Relaxed structures: NbTa2

In NbTa2, every Nb atom was replaced by Ti or Mo. Each began in the structure of NbTa2, and the atoms and the lattice relaxed within its symmetry.

TiTa2 (P-3m1), relaxed in PBEsol (VASP):
{"group": "P-3m1", "cell": {"a": 4.6, "c": 2.826}, "sites": [["Ta", "2d", "1/3", "2/3", 0.1447], ["Ti", "1b", 0, 0, 0.5]]}

MoTa2 (P-3m1), held on the lattice of NbTa2, relaxed in PBEsol (VASP):
{"group": "P-3m1", "cell": {"a": 4.636, "c": 2.839}, "sites": [["Mo", "1b", 0, 0, 0.5], ["Ta", "2d", "1/3", "2/3", 0.1934]]}
